Relaxed structures: Li2O

Biaxial strain was applied to Li2O in the (111) plane. Positive strain is tensile. The atoms and the rest of the lattice relaxed, so that the only stress is the imposed one.

Li2O (Fm-3m), relaxed in PBE+D3 (Quantum ESPRESSO):
{"group": "Fm-3m", "cell": {"a": 4.541}, "sites": [["Li", "8c", 0.25, 0.25, 0.25], ["O", "4a", 0, 0, 0]]}

Li2O (Fm-3m), -1.2% biaxial strain in the (111) plane, relaxed in PBEsol (VASP):
{"group": "R-3m", "cell": {"a": 3.204, "c": 7.995}, "sites": [["Li", "6c", 0, 0, 0.2498], ["O", "3a", 0, 0, 0]]}

Li2O (Fm-3m), -1.2% biaxial strain in the (111) plane, relaxed in PBE+D3 (Quantum ESPRESSO):
{"group": "R-3m", "cell": {"a": 3.172, "c": 7.913}, "sites": [["Li", "6c", 0, 0, 0.2498], ["O", "3a", 0, 0, 0]]}

Li2O (Fm-3m), -1.2% biaxial strain in the (111) plane, relaxed in r2SCAN (VASP):
{"group": "R-3m", "cell": {"a": 3.184, "c": 7.989}, "sites": [["Li", "6c", 0, 0, 0.2489], ["O", "3a", 0, 0, 0]]}

Li2O (Fm-3m), +1.2% biaxial strain in the (111) plane, relaxed in PBEsol (VASP):
{"group": "R-3m", "cell": {"a": 3.281, "c": 7.89}, "sites": [["Li", "6c", 0, 0, 0.2502], ["O", "3a", 0, 0, 0]]}

Li2O (Fm-3m), +1.2% biaxial strain in the (111) plane, relaxed in PBE+D3 (Quantum ESPRESSO):
{"group": "R-3m", "cell": {"a": 3.25, "c": 7.822}, "sites": [["Li", "6c", 0, 0, 0.2502], ["O", "3a", 0, 0, 0]]}

Li2O (Fm-3m), +1.2% biaxial strain in the (111) plane, relaxed in r2SCAN (VASP):
{"group": "R-3m", "cell": {"a": 3.262, "c": 7.866}, "sites": [["Li", "6c", 0, 0, 0.2514], ["O", "3a", 0, 0, 0]]}

Li2O (Fm-3m), +2.4% biaxial strain in the (111) plane, relaxed in PBEsol (VASP):
{"group": "R-3m", "cell": {"a": 3.32, "c": 7.842}, "sites": [["Li", "6c", 0, 0, 0.2504], ["O", "3a", 0, 0, 0]]}

Li2O (Fm-3m), +2.4% biaxial strain in the (111) plane, relaxed in PBE+D3 (Quantum ESPRESSO):
{"group": "R-3m", "cell": {"a": 3.288, "c": 7.777}, "sites": [["Li", "6c", 0, 0, 0.2504], ["O", "3a", 0, 0, 0]]}

Li2O (Fm-3m), +2.4% biaxial strain in the (111) plane, relaxed in r2SCAN (VASP):
{"group": "R-3m", "cell": {"a": 3.3, "c": 7.821}, "sites": [["Li", "6c", 0, 0, 0.251], ["O", "3a", 0, 0, 0]]}

Li2O (Fm-3m), +2.4% biaxial strain in the (111) plane, other dimensions held, relaxed in PBEsol (VASP):
{"group": "R-3m", "cell": {"a": 3.32, "c": 7.942}, "sites": [["Li", "6c", 0, 0, 0.2501], ["O", "3a", 0, 0, 0]]}

Li2O (Fm-3m), +2.4% biaxial strain in the (111) plane, other dimensions held, relaxed in PBE+D3 (Quantum ESPRESSO):
{"group": "R-3m", "cell": {"a": 3.288, "c": 7.865}, "sites": [["Li", "6c", 0, 0, 0.2502], ["O", "3a", 0, 0, 0]]}
